Relaxed structures: As2Te3

In As2Te3, one As atom in 18 was replaced by Si, S or Bi. All runs used one cell of 45 atoms, in which the atoms and the lattice relaxed.

As2Te3 (P-1), relaxed in r2SCAN+D3(BJ) (our DFT code):
{"group": "P-1", "cell": {"a": 4.039, "b": 4.044, "c": 10.185, "alpha": 89.97, "beta": 78.57, "gamma": 60.05}, "sites": [["As", "2i", 0.2095, 0.3946, 0.1855], ["Te", "1a", 0, 0, 0], ["Te", "2i", 0.4362, 0.7819, 0.3456]]}

As2Te3 (P-1), relaxed in LDA (CP2K):
{"group": "P-1", "cell": {"a": 4.039, "b": 4.04, "c": 9.834, "alpha": 90.01, "beta": 101.77, "gamma": 119.99}, "sites": [["As", "2i", 0.207, 0.6032, 0.8108], ["Te", "1a", 0, 0, 0], ["Te", "2i", 0.4304, 0.214, 0.644]]}

Si substituting for As in As2Te3 (P-1), 1 in 18, relaxed in r2SCAN+D3(BJ) (our DFT code):
45
Lattice="-4.7019 -4.0281 -9.9127 5.7801 2.0122 -9.9407 0.0027 -12.0851 -0.0008" pbc="T T T"
Te 1.073 -14.075 -19.83
Te 1.064 -10.102 -19.824
Te 2.156 -12.087 -16.483
Te 2.254 -8.059 -16.419
Te 2.257 -4.023 -16.414
Te -2.374 -12.086 -13.351
Te 1.124 -10.077 -13.359
Te -2.365 -8.068 -13.358
Te 1.108 -6.038 -13.368
Te -2.374 -4.008 -13.366
Te 1.129 -2.013 -13.351
As -3.524 -14.095 -11.8
As 3.414 -10.075 -11.77
As -0.076 -8.063 -11.781
As 3.427 -6.069 -11.778
As -0.048 -4.027 -11.754
As 3.442 -2.025 -11.77
As -0.049 -12.097 -11.746
As -3.555 -10.072 -11.733
As -3.569 -6.02 -11.74
Te 2.293 -12.079 -9.93
Te -1.202 -10.071 -9.912
Te -4.689 -8.053 -9.91
Te 2.341 -8.056 -9.911
Te -1.197 -6.043 -9.913
Te 2.287 -4.029 -9.929
Te -1.204 -2.012 -9.924
Si 4.609 -8.049 -8.166
As -2.39 -12.098 -8.071
As 1.125 -10.077 -8.073
As -2.36 -8.059 -8.066
As 1.117 -6.044 -8.085
As -2.404 -4.026 -8.079
As 4.639 -4.046 -8.102
As 1.133 -2.031 -8.066
As 4.624 0.023 -8.078
Te 3.518 -9.982 -6.561
Te 3.519 -6.135 -6.562
Te -0.023 -12.081 -6.479
Te -0.032 -8.051 -6.482
Te -0.023 -4.031 -6.491
Te 3.472 -2.02 -6.492
Te -1.177 -10.068 -3.442
Te -1.164 -6.039 -3.422
Te -1.17 -2.013 -3.419

Si substituting for As in As2Te3 (P-1), 1 in 18, relaxed in rVV10 (our DFT code):
45
Lattice="-4.8355 -4.1481 -9.8394 5.9446 2.0778 -9.8697 0.0031 -12.457 0.0038" pbc="T T T"
Te 1.11 -14.506 -19.687
Te 1.102 -10.395 -19.685
Te 2.226 -12.451 -16.255
Te 2.316 -8.296 -16.197
Te 2.318 -4.136 -16.198
Te -2.43 -8.313 -13.357
Te 1.141 -6.222 -13.365
Te -2.436 -4.126 -13.369
Te -2.437 -12.449 -13.342
Te 1.153 -10.383 -13.349
Te 1.159 -2.073 -13.347
As -3.62 -14.524 -11.778
As 3.509 -10.392 -11.754
As 3.531 -6.251 -11.764
As 3.547 -2.082 -11.758
As -0.049 -12.464 -11.716
As -3.654 -10.38 -11.705
As -0.068 -8.309 -11.741
As -3.668 -6.203 -11.721
As -0.045 -4.151 -11.738
Te 2.362 -12.443 -9.856
Te -1.236 -14.524 -9.844
Te -1.237 -10.374 -9.839
Te -4.82 -8.298 -9.839
Te 2.398 -8.3 -9.845
Te -1.231 -6.226 -9.837
Te 2.352 -4.148 -9.849
Si 4.742 -8.297 -8.031
As 1.149 -6.228 -7.965
As 4.763 -4.169 -7.975
As 4.748 0.033 -7.958
As -2.458 -12.473 -7.936
As 1.16 -10.382 -7.946
As -2.43 -8.299 -7.94
As -2.476 -4.143 -7.947
As 1.158 -2.098 -7.938
Te 3.611 -10.294 -6.411
Te 3.614 -6.316 -6.413
Te 3.568 -2.076 -6.351
Te -0.026 -12.45 -6.327
Te -0.029 -8.294 -6.336
Te -0.027 -4.151 -6.346
Te -1.206 -10.377 -3.51
Te -1.197 -6.224 -3.497
Te -1.207 -2.077 -3.498

Si substituting for As in As2Te3 (P-1), 1 in 18, relaxed in HSE06+D3(BJ) (our DFT code):
45
Lattice="-4.6082 -3.9676 -9.5064 5.6852 1.9781 -9.5413 -0.0048 -11.8832 -0.0056" pbc="T T T"
Te 1.059 -9.948 -19.024
Te 2.139 -11.895 -15.72
Te 2.231 -7.932 -15.654
Te 2.232 -3.967 -15.65
Te -2.334 -11.885 -12.905
Te 1.094 -9.909 -12.915
Te -2.327 -7.938 -12.904
Te 1.094 -5.949 -12.918
Te -2.32 -3.952 -12.916
Te 1.1 -1.987 -12.913
As 3.375 -9.922 -11.358
As 3.384 -5.944 -11.355
As -3.465 -13.868 -11.336
As -0.051 -11.886 -11.323
As -3.482 -9.907 -11.298
As -0.039 -7.923 -11.307
As -3.478 -5.94 -11.31
As -0.045 -3.957 -11.326
As 3.383 -1.979 -11.338
Te -1.176 -9.911 -9.514
Te 5.668 -9.877 -9.524
Te -4.605 -7.927 -9.505
Te 2.294 -7.929 -9.506
Te -1.179 -5.949 -9.516
Te 2.257 -3.97 -9.528
Te -1.176 -1.988 -9.516
Te 2.258 -0.003 -9.527
Si 4.543 -7.923 -7.815
As -2.33 -11.886 -7.7
As 1.113 -9.897 -7.71
As -2.323 -7.92 -7.702
As 1.123 -5.959 -7.722
As -2.341 -3.953 -7.697
As 4.549 -3.978 -7.733
As 1.117 -1.995 -7.708
As 4.54 0.025 -7.719
Te 3.456 -9.829 -6.201
Te 3.459 -6.027 -6.199
Te -0.024 -11.89 -6.128
Te -0.019 -7.925 -6.125
Te -0.015 -3.974 -6.128
Te 3.416 -1.991 -6.141
Te -1.157 -9.907 -3.403
Te -1.155 -5.938 -3.389
Te -1.176 -1.985 -3.397

Si substituting for As in As2Te3 (P-1), 1 in 18, relaxed in LDA (CP2K):
45
Lattice="-4.6878 -4.0261 -9.5631 5.7723 2.0092 -9.5938 0.0041 -12.0778 -0.0021" pbc="T T T"
Te 2.164 -12.086 -15.81
Te 2.253 -8.058 -15.741
Te 2.256 -4.027 -15.74
Te -2.367 -12.073 -12.976
Te 1.118 -10.069 -12.984
Te -2.36 -8.062 -12.986
Te 1.108 -6.037 -12.997
Te -2.364 -4.005 -12.997
Te 1.125 -2.012 -12.98
As -3.518 -14.086 -11.402
As -0.04 -12.08 -11.374
As -3.532 -10.073 -11.363
As 3.434 -10.073 -11.4
As -0.043 -8.06 -11.386
As 3.436 -6.052 -11.406
As -3.534 -6.025 -11.375
As -0.042 -4.026 -11.387
As 3.445 -2.014 -11.396
Te 2.292 -12.077 -9.581
Te -1.201 -10.066 -9.567
Te 5.762 -10.041 -9.581
Te 2.324 -8.055 -9.567
Te -4.678 -8.048 -9.556
Te 5.758 -6.073 -9.577
Te -1.197 -6.041 -9.565
Te 2.284 -4.031 -9.577
Te -1.203 -2.014 -9.567
As 1.132 -10.061 -7.756
Si 4.618 -8.056 -7.835
As 1.131 -6.043 -7.767
As -2.374 -4.024 -7.753
As 4.628 -4.037 -7.783
As 1.13 -2.025 -7.754
As 4.618 0.013 -7.771
As -2.371 -12.088 -7.749
As -2.354 -8.048 -7.743
Te -0.024 -12.082 -6.152
Te 3.508 -9.989 -6.238
Te -0.025 -8.052 -6.154
Te 3.51 -6.129 -6.236
Te -0.027 -4.032 -6.165
Te 3.467 -2.022 -6.172
Te -1.172 -10.063 -3.415
Te -1.17 -6.035 -3.407
Te -1.179 -2.013 -3.405

S substituting for As in As2Te3 (P-1), 1 in 18, relaxed in r2SCAN+D3(BJ) (our DFT code):
45
Lattice="-4.6997 -4.0399 -9.795 5.799 2.0078 -9.8286 0.0785 -12.2312 0.0082" pbc="T T T"
S 0.22 -12.566 -17.34
Te 2.388 -12.331 -16.167
Te 2.342 -8.182 -16.24
Te 2.325 -4.137 -16.241
Te -2.338 -8.19 -13.374
Te -2.303 -12.234 -13.242
Te 1.225 -10.194 -13.234
Te 1.217 -6.145 -13.234
Te -2.328 -4.055 -13.239
Te 1.141 -2.044 -13.22
As 0.017 -12.207 -11.682
As 3.567 -10.142 -11.661
As -3.551 -14.169 -11.604
As 0.194 -8.126 -11.647
As -3.553 -6.027 -11.636
As 3.446 -6.031 -11.642
As -0.118 -4.012 -11.617
As 3.389 -1.966 -11.617
Te 2.373 -8.169 -9.861
Te -4.639 -4.145 -9.891
Te -1.136 -10.206 -9.773
Te -4.653 -8.177 -9.793
Te -1.144 -6.126 -9.808
Te 2.351 -4.108 -9.805
Te -1.172 -2.053 -9.829
Te 2.321 -0.038 -9.838
As -2.397 -12.096 -8.082
As 1.046 -10.093 -8.067
As -2.409 -8.111 -8.024
As -2.271 -4.129 -8.017
As 1.078 -1.911 -8.034
As 4.669 -0.084 -8.027
As 4.536 -4.049 -7.883
As 1.181 -6.027 -7.807
Te 0.061 -12.224 -6.425
Te 3.662 -10.297 -6.361
Te 0.029 -8.185 -6.396
Te -0.068 -4.047 -6.38
Te 3.506 -2.005 -6.402
Te 3.364 -5.867 -6.105
Te -1.086 -10.191 -3.412
Te -1.145 -6.144 -3.443
Te -1.187 -2.037 -3.428
As 1.123 -6.14 -1.96
Te 0.064 -8.193 -0.024

S substituting for As in As2Te3 (P-1), 1 in 18, relaxed in rVV10 (our DFT code):
45
Lattice="-4.8359 -4.1711 -9.7126 5.9818 2.068 -9.7509 0.0783 -12.6141 0.0034" pbc="T T T"
S 0.214 -12.936 -17.228
Te 2.44 -12.716 -15.967
Te 2.419 -8.436 -16.011
Te 2.405 -4.269 -16.011
Te -2.376 -8.462 -13.323
Te -2.37 -12.628 -13.211
Te 1.266 -10.521 -13.209
Te 1.255 -6.332 -13.221
Te -2.388 -4.164 -13.233
Te 1.185 -2.116 -13.205
As -0.003 -12.576 -11.63
As 3.672 -10.46 -11.63
As 0.182 -8.379 -11.616
As 3.543 -6.21 -11.597
As -0.108 -4.118 -11.602
As 3.502 -2.002 -11.617
As -3.62 -6.231 -11.535
Te 2.452 -8.44 -9.764
Te -1.192 -6.325 -9.755
Te -4.767 -4.29 -9.798
Te 2.409 -0.06 -9.754
Te -4.761 -12.632 -9.729
Te -1.149 -10.547 -9.69
Te -4.765 -8.43 -9.735
Te 2.442 -4.259 -9.723
Te -1.19 -2.134 -9.741
As -2.461 -12.477 -7.931
As 1.099 -10.4 -7.939
As -2.477 -8.352 -7.891
As -2.346 -4.244 -7.871
As 1.097 -1.973 -7.895
As 4.778 -0.077 -7.895
As 4.681 -4.182 -7.775
As 1.252 -6.216 -7.716
Te 0.059 -12.61 -6.275
Te 3.768 -10.596 -6.255
Te 0.038 -8.436 -6.257
Te 3.61 -2.087 -6.252
Te -0.04 -4.181 -6.235
Te 3.522 -6.134 -6.046
Te -1.124 -10.517 -3.489
Te -1.178 -6.338 -3.498
Te -1.245 -2.097 -3.509
As 1.173 -10.457 -1.872
As 1.133 -6.354 -1.949

S substituting for As in As2Te3 (P-1), 1 in 18, relaxed in HSE06+D3(BJ) (our DFT code):
45
Lattice="-4.6187 -3.9926 -9.4155 5.7185 1.9661 -9.4496 0.0369 -11.9813 -0.0168" pbc="T T T"
S 0.179 -12.308 -16.753
Te 2.314 -12.083 -15.507
Te 2.292 -8.031 -15.534
Te 2.289 -4.064 -15.521
Te -2.287 -8.045 -12.918
Te -2.303 -12.013 -12.826
Te 1.188 -9.996 -12.824
Te 1.17 -6.012 -12.819
Te -2.297 -3.974 -12.83
Te 1.133 -2.025 -12.798
As -0.011 -11.97 -11.279
As 3.481 -9.961 -11.261
As -3.504 -13.937 -11.216
As 0.153 -7.984 -11.23
As -3.489 -5.971 -11.215
As 3.389 -5.945 -11.243
As -0.088 -3.959 -11.224
As 3.359 -1.965 -11.211
Te 2.34 -8.008 -9.466
Te 5.732 -6.058 -9.468
Te -4.548 -4.107 -9.502
Te 2.283 -0.036 -9.451
Te -1.138 -10.009 -9.429
Te -4.59 -8.028 -9.436
Te -1.127 -6.02 -9.443
Te 2.296 -4.028 -9.438
Te -1.157 -2.022 -9.446
As -2.364 -11.895 -7.744
As 1.043 -9.933 -7.724
As -2.369 -7.96 -7.678
As -2.241 -4.037 -7.677
As 1.08 -1.915 -7.665
As 4.576 -0.069 -7.685
As 4.475 -3.996 -7.563
As 1.158 -5.944 -7.518
Te 0.016 -11.988 -6.095
Te 3.554 -10.059 -6.064
Te 0 -8.025 -6.079
Te -0.042 -3.98 -6.051
Te 3.433 -1.979 -6.067
Te 3.348 -5.833 -5.839
Te -1.117 -9.977 -3.389
Te -1.161 -6.004 -3.395
Te -1.185 -1.998 -3.39
As 1.094 -6.034 -1.889

Bi substituting for As in As2Te3 (P-1), 1 in 18, relaxed in r2SCAN+D3(BJ) (our DFT code):
45
Lattice="-4.7221 -4.0621 -9.9713 5.8387 2.0259 -10.0148 0.0024 -12.1802 -0.0037" pbc="T T T"
Te 1.108 -6.102 -19.966
Te 2.303 -8.115 -16.56
Te 2.301 -4.07 -16.57
Te 2.525 -12.177 -16.426
Te -2.404 -8.091 -13.46
Te -2.386 -12.177 -13.43
Te 1.13 -10.152 -13.446
Te 1.125 -6.085 -13.441
Te -2.402 -4.094 -13.394
Te 1.13 -2.028 -13.432
As -0.027 -12.187 -11.852
As -3.534 -10.148 -11.893
As -0.042 -8.137 -11.906
As -3.542 -6.114 -11.854
As 3.503 -2.049 -11.861
As -3.585 -14.205 -11.794
As 3.502 -10.128 -11.827
As 3.504 -6.128 -11.849
As -0.035 -4.083 -11.847
Te 2.26 -8.121 -10.091
Te -1.198 -14.205 -9.99
Te 2.309 -12.182 -10.005
Te -1.208 -10.143 -9.996
Te -1.194 -6.091 -9.967
Te 2.312 -4.053 -9.998
As 1.166 -2.046 -8.29
As -2.358 -8.133 -8.173
As 4.681 -0.057 -8.152
As -2.316 -12.177 -8.106
As 1.129 -10.193 -8.12
Bi 4.676 -8.12 -8.075
As 1.115 -6.062 -8.114
As -2.315 -4.09 -8.125
As 4.664 -4.012 -8.127
Te -0.027 -12.164 -6.588
Te -0.03 -8.12 -6.559
Te -0.028 -4.073 -6.593
Te 3.515 -2.029 -6.609
Te 3.386 -10.339 -6.44
Te 3.388 -5.899 -6.433
Te -1.188 -10.143 -3.417
Te -1.189 -6.077 -3.44
Te -1.147 -2.033 -3.408
Te 0.026 -8.066 -0.09
Te 0.018 -0.037 -0.065

Bi substituting for As in As2Te3 (P-1), 1 in 18, relaxed in rVV10 (our DFT code):
45
Lattice="-4.8569 -4.1869 -9.887 5.9992 2.0861 -9.9264 0.0028 -12.5509 -0.0053" pbc="T T T"
Te 1.132 -6.287 -19.785
Te 2.359 -8.36 -16.309
Te 2.357 -4.194 -16.323
Te 2.555 -12.547 -16.197
Te -2.453 -12.545 -13.419
Te 1.163 -10.459 -13.436
Te -2.476 -8.333 -13.433
Te 1.158 -6.271 -13.431
Te -2.473 -4.222 -13.371
Te 1.162 -2.09 -13.42
As -3.633 -10.464 -11.859
As -0.033 -8.398 -11.878
As -3.681 -14.64 -11.754
As -0.029 -12.561 -11.82
As 3.604 -10.446 -11.782
As -3.641 -6.307 -11.807
As 3.613 -6.332 -11.819
As -0.033 -4.214 -11.819
As 3.598 -2.119 -11.83
Te 2.317 -8.363 -10.011
Te -1.235 -14.632 -9.904
Te 2.367 -12.549 -9.918
Te -1.245 -10.449 -9.91
Te -1.228 -6.269 -9.867
Te 2.369 -4.165 -9.902
As 1.199 -2.128 -8.153
As -2.383 -12.55 -7.963
As 1.149 -10.508 -7.98
As -2.436 -8.38 -8.032
Bi 4.802 -8.37 -7.975
As 1.136 -6.253 -7.98
As -2.38 -4.226 -7.996
As 4.787 -4.137 -7.984
As 4.805 -0.065 -8.018
Te -0.031 -12.538 -6.423
Te -0.037 -8.366 -6.398
Te -0.031 -4.188 -6.432
Te 3.596 -2.089 -6.444
Te 3.492 -10.625 -6.299
Te 3.496 -6.107 -6.295
Te -1.217 -10.448 -3.49
Te -1.219 -6.261 -3.516
Te -1.171 -2.091 -3.472
Te 0.027 -8.306 -0.097
Te 0.017 -0.035 -0.068

Bi substituting for As in As2Te3 (P-1), 1 in 18, relaxed in HSE06+D3(BJ) (our DFT code):
45
Lattice="-4.6487 -4.0008 -9.5074 5.7398 1.9953 -9.5449 -0.005 -11.9836 -0.0053" pbc="T T T"
Te 1.087 -6.015 -19.034
Te 2.259 -7.991 -15.671
Te 2.26 -4.009 -15.681
Te 2.46 -11.991 -15.558
Te -2.353 -11.991 -12.924
Te 1.107 -9.994 -12.936
Te -2.379 -7.951 -12.942
Te 1.107 -5.987 -12.93
Te -2.377 -4.043 -12.863
Te 1.108 -1.999 -12.918
As -3.49 -9.981 -11.393
As -0.057 -7.998 -11.404
As -3.528 -13.985 -11.302
As -0.044 -11.984 -11.347
As 3.43 -9.97 -11.329
As -3.482 -6.032 -11.318
As 3.432 -6.013 -11.347
As -0.035 -4.007 -11.335
As 3.429 -2.009 -11.347
Te 2.194 -7.99 -9.619
Te -1.19 -13.982 -9.53
Te 2.268 -11.986 -9.543
Te -1.192 -9.986 -9.53
Te -1.173 -6.003 -9.503
Te 2.274 -3.996 -9.534
As 1.13 -2.003 -7.813
As -2.301 -11.97 -7.697
As 1.092 -10.013 -7.709
As -2.338 -7.989 -7.738
Bi 4.588 -7.991 -7.67
As 1.094 -5.964 -7.696
As -2.295 -4.015 -7.701
As 4.578 -3.953 -7.71
As 4.587 -0.044 -7.725
Te -0.026 -11.986 -6.17
Te -0.024 -3.996 -6.163
Te 3.442 -1.996 -6.176
Te -0.03 -7.995 -6.139
Te 3.335 -10.168 -6.036
Te 3.339 -5.819 -6.03
Te -1.171 -9.986 -3.378
Te -1.175 -5.987 -3.398
Te -1.117 -1.999 -3.343
Te 0.033 -7.919 -0.087
Te 0.032 -0.055 -0.057

Bi substituting for As in As2Te3 (P-1), 1 in 18, relaxed in LDA (CP2K):
45
Lattice="-4.7153 -4.0653 -9.5955 5.8253 2.02 -9.6319 0.001 -12.1724 -0.01" pbc="T T T"
Te 1.108 -6.117 -19.22
Te 2.297 -8.13 -15.834
Te 2.294 -4.083 -15.837
Te 2.496 -12.191 -15.719
Te -2.378 -12.181 -13.035
Te 1.135 -10.155 -13.05
Te -2.404 -8.084 -13.044
Te 1.13 -6.085 -13.037
Te -2.4 -4.098 -12.975
Te 1.132 -2.034 -13.028
As -3.542 -10.135 -11.476
As -0.049 -8.122 -11.49
As -3.564 -14.203 -11.41
As -0.034 -12.18 -11.448
As 3.482 -10.141 -11.437
As -3.535 -6.121 -11.414
As 3.483 -6.105 -11.447
As -0.033 -4.071 -11.427
As 3.478 -2.044 -11.44
Te 2.237 -8.123 -9.697
Te -1.2 -14.207 -9.624
Te 2.309 -12.181 -9.637
Te -1.203 -10.149 -9.624
Te -1.188 -6.1 -9.601
Te -4.685 -4.12 -9.642
Te 2.312 -4.065 -9.626
As 1.146 -2.037 -7.86
As -2.332 -12.164 -7.795
As 1.114 -10.174 -7.808
As -2.368 -8.122 -7.807
As 1.116 -6.07 -7.794
As -2.331 -4.078 -7.791
As 4.649 -4.027 -7.801
As 4.656 -0.042 -7.815
Bi 4.661 -8.123 -7.731
Te -0.024 -12.179 -6.24
Te -0.028 -8.13 -6.214
Te -0.024 -4.069 -6.23
Te 3.493 -2.035 -6.242
Te 3.392 -10.329 -6.113
Te 3.393 -5.926 -6.104
Te -1.18 -10.141 -3.404
Te -1.185 -6.079 -3.416
Te -1.138 -2.03 -3.37
Te 0.037 -8.047 -0.076
